Relaxed structures: CaIrCoSi2

Films of CaIrCoSi2 with (100) faces were cut to different thicknesses. Each has the bulk's composition, and bare surfaces. The in-plane lattice was held at the bulk's, and all atoms relaxed.

CaIrCoSi2 (I-4m2), relaxed in PBEsol:
{"group": "I-4m2", "cell": {"a": 3.956, "c": 9.939}, "sites": [["Ca", "2a", 0, 0, 0], ["Co", "2c", 0, 0.5, 0.25], ["Ir", "2d", 0, 0.5, 0.75], ["Si", "4e", 0, 0, 0.3732]]}

The (100) surface of CaIrCoSi2 (I-4m2), 4.0 Å film, spin-polarized, relaxed in PBEsol:
10
Lattice="3.9556 0 0 0 9.9394 0 0 0 14.9773" pbc="T T F"
Si 1.978 8.747 6.279
Si 1.978 1.314 6.392
Ca 1.978 4.911 6.564
Ir 0 7.565 6.593
Co 0 2.312 6.869
Co 1.978 7.281 8.108
Ir 1.978 2.595 8.384
Ca 0 9.88 8.414
Si 0 6.284 8.585
Si 0 3.777 8.699

The (100) surface of CaIrCoSi2 (I-4m2), 5.9 Å film, relaxed in PBEsol:
15
Lattice="3.9556 0 0 0 9.9394 0 0 0 16.9545" pbc="T T F"
Si 1.978 1.334 6.41
Ca 1.978 4.999 6.387
Si 1.978 8.658 6.43
Ir 0 7.504 6.606
Co 0 2.378 6.703
Ir 1.978 2.511 8.477
Si 0 3.759 8.477
Si 0 6.185 8.477
Co 1.978 7.385 8.477
Ca 0 9.927 8.477
Co 0 2.378 10.251
Ir 0 7.504 10.348
Si 1.978 1.334 10.544
Si 1.978 8.658 10.525
Ca 1.978 4.999 10.567

The (100) surface of CaIrCoSi2 (I-4m2), 5.9 Å film, relaxed in r2SCAN:
15
Lattice="3.9788 0 0 0 9.9856 0 0 0 16.9545" pbc="T T F"
Si 1.989 1.359 6.409
Ca 1.989 5.036 6.365
Si 1.989 8.67 6.413
Ir 0 7.537 6.604
Co 0 2.39 6.699
Ir 1.989 2.534 8.477
Si 0 3.771 8.477
Si 0 6.216 8.477
Co 1.989 7.407 8.477
Ca 0 9.974 8.477
Co 0 2.39 10.255
Ir 0 7.537 10.35
Si 1.989 1.359 10.545
Si 1.989 8.67 10.542
Ca 1.989 5.036 10.59

The (100) surface of CaIrCoSi2 (I-4m2), 7.9 Å film, relaxed in PBEsol:
20
Lattice="3.9556 0 0 0 9.9394 0 0 0 18.9318" pbc="T T F"
Si 1.978 1.368 6.387
Ca 1.978 4.97 6.411
Si 1.978 8.655 6.38
Ir 0 7.489 6.601
Co 0 2.407 6.729
Ca 0 9.936 8.342
Ir 1.978 2.503 8.493
Si 0 6.201 8.499
Co 1.978 7.408 8.457
Si 0 3.728 8.564
Si 1.978 1.231 10.433
Ir 0 7.473 10.439
Si 1.978 8.698 10.368
Co 0 2.439 10.475
Ca 1.978 4.966 10.59
Co 1.978 7.377 12.202
Ir 1.978 2.52 12.33
Ca 0 0.001 12.521
Si 0 6.337 12.545
Si 0 3.685 12.552

The (100) surface of CaIrCoSi2 (I-4m2), 7.9 Å film, relaxed in r2SCAN:
20
Lattice="3.9788 0 0 0 9.9856 0 0 0 18.9318" pbc="T T F"
Si 1.989 1.397 6.372
Ca 1.989 5.01 6.385
Si 1.989 8.657 6.355
Ir 0 7.518 6.6
Co 0 2.423 6.711
Ca 0 9.983 8.32
Ir 1.989 2.521 8.485
Si 0 6.238 8.505
Co 1.989 7.438 8.463
Si 0 3.737 8.55
Si 1.989 1.246 10.426
Ir 0 7.513 10.446
Si 1.989 8.729 10.381
Co 0 2.445 10.468
Ca 1.989 4.99 10.611
Co 1.989 7.416 12.221
Ir 1.989 2.525 12.332
Ca 0 0.017 12.546
Si 0 3.664 12.577
Si 0 6.389 12.56
